Ga5P2As2Sb (I-4m2)

This crystal was modelled from In5P2As2Sb (I-4m2; itself made from InAs by substitution) by replacing In by Ga.

Method
The geometry is from PBEsol (VASP, 450 eV cutoff) under symmetry constraints. Single-point runs followed with the hybrid HSE06+D3(BJ) (VASP). Values from the machine-learned potential PET-OMAD-S follow a separate relaxation.

Computing times, on virtual CPUs of a shared server
Method | k-points | One run
PBEsol (VASP) | 6×6×6 | 4 min on 1 CPU
r2SCAN+rVV10 (VASP) | 6×6×6 | 5 min on 4 CPUs
HSE06+D3(BJ) (VASP) | 3×3×3 | 7.8 min on 6 CPUs
PET-OMAD-S | n/a | under 1 s on 1 CPU
One run is the wall time to compute the 10-atom cell from scratch, at fixed geometry with those k-points, plus any analysis of its bands, orbitals and charges, which differs between methods.

The formation energy's elemental references include orthorhombic P.

Structure
The crystal is tetragonal (I-4m2). Its primitive cell in extended XYZ format, in Å:
10
Lattice="0 -4.005 0 -4.005 0 0 2.0025 -2.0025 -14.1327" pbc="T T T"
P 0 -4.005 -11.199
P -2.002 -2.002 -2.933
As 0 -4.005 -5.655
As -2.002 -2.002 -8.477
Ga 0 -2.002 -12.508
Ga 0 -2.003 -1.625
Ga -2.002 -4.005 -4.244
Ga 0 -2.002 -7.066
Ga -2.003 -4.005 -9.888
Sb 0 0 0

Stability
At 0 K, PBEsol finds no imaginary vibration at the zone centre.

Properties
Property | Method and value
Band gap (eV) | PBEsol gives 0.43, HSE06+D3(BJ) gives 1.36
Formation energy (eV/atom) | PBEsol gives −0.272, PET-OMAD-S gives −0.281
Volume per atom (Å³) | PBEsol gives 22.67, PET-OMAD-S gives 22.67
Bulk modulus (GPa) | PBEsol gives 70, PET-OMAD-S gives 65
Harmonic-mean electron mass (m_e) | PBEsol gives 0.047
Harmonic-mean hole mass (m_e) | PBEsol gives 0.10

In PBEsol the gap is direct; the conduction edge is mainly Ga s and P s. The tight-binding model GFN1-xTB disagrees on the volume per atom, giving 24.26 Å³.